Relaxed structures: ScHfPd6

In ScHfPd6, one Pd atom in 24 (next to 4 Hf and 8 Pd) was replaced by Ni, Cd or Au. All runs used one cell of 32 atoms, in which the atoms and the lattice relaxed.

ScHfPd6 (P4/mmm), relaxed in HSE06:
{"group": "P4/mmm", "cell": {"a": 3.974, "c": 7.975}, "sites": [["Hf", "1b", 0, 0, 0.5], ["Pd", "1c", 0.5, 0.5, 0], ["Pd", "1d", 0.5, 0.5, 0.5], ["Pd", "4i", 0, 0.5, 0.2526], ["Sc", "1a", 0, 0, 0]]}

ScHfPd6 (P4/mmm), relaxed in HISS:
{"group": "P4/mmm", "cell": {"a": 3.97, "c": 7.971}, "sites": [["Hf", "1b", 0, 0, 0.5], ["Pd", "1c", 0.5, 0.5, 0], ["Pd", "1d", 0.5, 0.5, 0.5], ["Pd", "4i", 0, 0.5, 0.2529], ["Sc", "1a", 0, 0, 0]]}

Ni substituting for Pd (next to 4 Hf and 8 Pd) in ScHfPd6 (P4/mmm), 1 in 24, relaxed in r2SCAN:
{"group": "I4/mmm", "cell": {"a": 7.922, "c": 15.9}, "sites": [["Hf", "8h", 0.247, 0.247, 0], ["Ni", "2a", 0, 0, 0], ["Pd", "2b", 0, 0, 0.5], ["Pd", "4c", 0, 0.5, 0], ["Pd", "4d", 0, 0.5, 0.25], ["Pd", "4e", 0, 0, 0.25], ["Pd", "16n", 0, 0.2469, 0.122], ["Pd", "16n", 0, 0.2505, 0.3761], ["Sc", "8f", 0.25, 0.25, 0.25]]}

Ni substituting for Pd (next to 4 Hf and 8 Pd) in ScHfPd6 (P4/mmm), 1 in 24, relaxed in PBEsol:
{"group": "I4/mmm", "cell": {"a": 7.87, "c": 15.786}, "sites": [["Hf", "8h", 0.2474, 0.2474, 0.5], ["Ni", "2b", 0, 0, 0.5], ["Pd", "2a", 0, 0, 0], ["Pd", "4c", 0, 0.5, 0], ["Pd", "4d", 0, 0.5, 0.25], ["Pd", "4e", 0, 0, 0.25], ["Pd", "16n", 0, 0.2471, 0.3776], ["Pd", "16n", 0, 0.2505, 0.1242], ["Sc", "8f", 0.25, 0.25, 0.25]]}

Ni substituting for Pd (next to 4 Hf and 8 Pd) in ScHfPd6 (P4/mmm), 1 in 24, relaxed in r2SCAN+rVV10:
{"group": "I4/mmm", "cell": {"a": 7.89, "c": 15.833}, "sites": [["Hf", "8h", 0.2471, 0.2471, 0.5], ["Ni", "2b", 0, 0, 0.5], ["Pd", "2a", 0, 0, 0], ["Pd", "4c", 0, 0.5, 0], ["Pd", "4d", 0, 0.5, 0.25], ["Pd", "4e", 0, 0, 0.25], ["Pd", "16n", 0, 0.247, 0.3778], ["Pd", "16n", 0, 0.2505, 0.124], ["Sc", "8f", 0.25, 0.25, 0.25]]}

Ni substituting for Pd (next to 4 Hf and 8 Pd) in ScHfPd6 (P4/mmm), 1 in 24, relaxed in HSE06:
{"group": "I4/mmm", "cell": {"a": 7.925, "c": 15.917}, "sites": [["Hf", "8h", 0.2471, 0.2471, 0], ["Ni", "2a", 0, 0, 0], ["Pd", "2b", 0, 0, 0.5], ["Pd", "4c", 0, 0.5, 0], ["Pd", "4d", 0, 0.5, 0.25], ["Pd", "4e", 0, 0, 0.2499], ["Pd", "16n", 0, 0.2471, 0.1219], ["Pd", "16n", 0, 0.2505, 0.3762], ["Sc", "8f", 0.25, 0.25, 0.25]]}

Cd substituting for Pd (next to 4 Hf and 8 Pd) in ScHfPd6 (P4/mmm), 1 in 24, relaxed in r2SCAN:
{"group": "I4/mmm", "cell": {"a": 8.034, "c": 15.723}, "sites": [["Cd", "2b", 0, 0, 0.5], ["Hf", "8h", 0.2403, 0.2403, 0], ["Pd", "2a", 0, 0, 0], ["Pd", "4c", 0, 0.5, 0], ["Pd", "4d", 0, 0.5, 0.25], ["Pd", "4e", 0, 0, 0.2521], ["Pd", "16n", 0, 0.2499, 0.1252], ["Pd", "16n", 0, 0.2514, 0.3777], ["Sc", "8f", 0.25, 0.25, 0.25]]}

Cd substituting for Pd (next to 4 Hf and 8 Pd) in ScHfPd6 (P4/mmm), 1 in 24, relaxed in PBEsol:
{"group": "I4/mmm", "cell": {"a": 7.973, "c": 15.632}, "sites": [["Cd", "2b", 0, 0, 0.5], ["Hf", "8h", 0.2409, 0.2409, 0], ["Pd", "2a", 0, 0, 0], ["Pd", "4c", 0, 0.5, 0], ["Pd", "4d", 0, 0.5, 0.25], ["Pd", "4e", 0, 0, 0.252], ["Pd", "16n", 0, 0.2498, 0.1253], ["Pd", "16n", 0, 0.2515, 0.3773], ["Sc", "8f", 0.25, 0.25, 0.25]]}

Cd substituting for Pd (next to 4 Hf and 8 Pd) in ScHfPd6 (P4/mmm), 1 in 24, relaxed in r2SCAN+rVV10:
{"group": "I4/mmm", "cell": {"a": 7.999, "c": 15.661}, "sites": [["Cd", "2b", 0, 0, 0.5], ["Hf", "8h", 0.2405, 0.2405, 0], ["Pd", "2a", 0, 0, 0], ["Pd", "4c", 0, 0.5, 0], ["Pd", "4d", 0, 0.5, 0.25], ["Pd", "4e", 0, 0, 0.2521], ["Pd", "16n", 0, 0.2499, 0.1253], ["Pd", "16n", 0, 0.2514, 0.3776], ["Sc", "8f", 0.25, 0.25, 0.25]]}

Cd substituting for Pd (next to 4 Hf and 8 Pd) in ScHfPd6 (P4/mmm), 1 in 24, relaxed in HSE06:
{"group": "I4/mmm", "cell": {"a": 8.042, "c": 15.728}, "sites": [["Cd", "2b", 0, 0, 0.5], ["Hf", "8h", 0.2396, 0.2396, 0], ["Pd", "2a", 0, 0, 0], ["Pd", "4c", 0, 0.5, 0], ["Pd", "4d", 0, 0.5, 0.25], ["Pd", "4e", 0, 0, 0.2521], ["Pd", "16n", 0, 0.25, 0.125], ["Pd", "16n", 0, 0.2512, 0.378], ["Sc", "8f", 0.25, 0.25, 0.25]]}

Au substituting for Pd (next to 4 Hf and 8 Pd) in ScHfPd6 (P4/mmm), 1 in 24, relaxed in r2SCAN:
{"group": "I4/mmm", "cell": {"a": 7.976, "c": 15.88}, "sites": [["Au", "2b", 0, 0, 0.5], ["Hf", "8h", 0.2457, 0.2457, 0], ["Pd", "2a", 0, 0, 0], ["Pd", "4c", 0, 0.5, 0], ["Pd", "4d", 0, 0.5, 0.25], ["Pd", "4e", 0, 0, 0.2504], ["Pd", "16n", 0, 0.2499, 0.1242], ["Pd", "16n", 0, 0.2511, 0.3763], ["Sc", "8f", 0.25, 0.25, 0.25]]}

Au substituting for Pd (next to 4 Hf and 8 Pd) in ScHfPd6 (P4/mmm), 1 in 24, relaxed in PBEsol:
{"group": "I4/mmm", "cell": {"a": 7.922, "c": 15.768}, "sites": [["Au", "2b", 0, 0, 0.5], ["Hf", "8h", 0.2459, 0.2459, 0], ["Pd", "2a", 0, 0, 0], ["Pd", "4c", 0, 0.5, 0], ["Pd", "4d", 0, 0.5, 0.25], ["Pd", "4e", 0, 0, 0.2505], ["Pd", "16n", 0, 0.2499, 0.1245], ["Pd", "16n", 0, 0.2511, 0.3761], ["Sc", "8f", 0.25, 0.25, 0.25]]}

Au substituting for Pd (next to 4 Hf and 8 Pd) in ScHfPd6 (P4/mmm), 1 in 24, relaxed in r2SCAN+rVV10:
{"group": "I4/mmm", "cell": {"a": 7.943, "c": 15.814}, "sites": [["Au", "2a", 0, 0, 0], ["Hf", "8h", 0.2458, 0.2458, 0.5], ["Pd", "2b", 0, 0, 0.5], ["Pd", "4c", 0, 0.5, 0], ["Pd", "4d", 0, 0.5, 0.25], ["Pd", "4e", 0, 0, 0.2496], ["Pd", "16n", 0, 0.2499, 0.3756], ["Pd", "16n", 0, 0.2511, 0.1238], ["Sc", "8f", 0.25, 0.25, 0.25]]}

Au substituting for Pd (next to 4 Hf and 8 Pd) in ScHfPd6 (P4/mmm), 1 in 24, relaxed in HSE06:
{"group": "I4/mmm", "cell": {"a": 7.98, "c": 15.891}, "sites": [["Au", "2a", 0, 0, 0], ["Hf", "8h", 0.2454, 0.2454, 0.5], ["Pd", "2b", 0, 0, 0.5], ["Pd", "4c", 0, 0.5, 0], ["Pd", "4d", 0, 0.5, 0.25], ["Pd", "4e", 0, 0, 0.2496], ["Pd", "16n", 0, 0.2499, 0.3759], ["Pd", "16n", 0, 0.251, 0.1234], ["Sc", "8f", 0.25, 0.25, 0.25]]}

Au substituting for Pd (next to 4 Hf and 8 Pd) in ScHfPd6 (P4/mmm), 1 in 24, relaxed in HISS:
{"group": "I4/mmm", "cell": {"a": 7.972, "c": 15.88}, "sites": [["Au", "2b", 0, 0, 0.5], ["Hf", "8h", 0.2453, 0.2453, 0], ["Pd", "2a", 0, 0, 0], ["Pd", "4c", 0, 0.5, 0], ["Pd", "4d", 0, 0.5, 0.25], ["Pd", "4e", 0, 0, 0.2504], ["Pd", "16n", 0, 0.2499, 0.124], ["Pd", "16n", 0, 0.2508, 0.3768], ["Sc", "8f", 0.25, 0.25, 0.25]]}
